Relaxed structures: Ga2O3

A uniaxial stress strained Ga2O3 along [100]. Positive strain is tensile. The atoms and the rest of the lattice relaxed, so that the only stress is the imposed one.

Ga2O3 (C2/m), +1.5% uniaxial strain along [100], relaxed in PBEsol (VASP):
{"group": "C2/m", "cell": {"a": 12.466, "b": 3.037, "c": 5.785, "beta": 103.69}, "sites": [["Ga", "4i", 0.089, 0, 0.7926], ["Ga", "4i", 0.1587, 0.5, 0.3141], ["O", "4i", 0.0027, 0.5, 0.7423], ["O", "4i", 0.1638, 0, 0.1076], ["O", "4i", 0.1739, 0, 0.5642]]}

Ga2O3 (C2/m), +3% uniaxial strain along [100], relaxed in PBEsol (VASP):
{"group": "C2/m", "cell": {"a": 12.65, "b": 3.024, "c": 5.759, "beta": 103.7}, "sites": [["Ga", "4i", 0.0877, 0, 0.7904], ["Ga", "4i", 0.1585, 0.5, 0.3143], ["O", "4i", 0.0018, 0.5, 0.7408], ["O", "4i", 0.1625, 0, 0.1063], ["O", "4i", 0.1743, 0, 0.5655]]}

Ga2O3 (C2/m), +4.5% uniaxial strain along [100], relaxed in PBEsol (VASP):
{"group": "C2/m", "cell": {"a": 12.834, "b": 3.012, "c": 5.735, "beta": 103.75}, "sites": [["Ga", "4i", 0.0868, 0, 0.7883], ["Ga", "4i", 0.158, 0.5, 0.3147], ["O", "4i", 0.0013, 0.5, 0.7397], ["O", "4i", 0.1613, 0, 0.1053], ["O", "4i", 0.1746, 0, 0.5664]]}

Ga2O3 (C2/m), +4.5% uniaxial strain along [100], other dimensions held, relaxed in PBEsol (VASP):
{"group": "C2/m", "cell": {"a": 12.834, "b": 3.05, "c": 5.829, "beta": 104.31}, "sites": [["Ga", "4i", 0.088, 0, 0.7897], ["Ga", "4i", 0.157, 0.5, 0.3156], ["O", "4i", 0.0032, 0.5, 0.7395], ["O", "4i", 0.1592, 0, 0.1083], ["O", "4i", 0.1747, 0, 0.567]]}
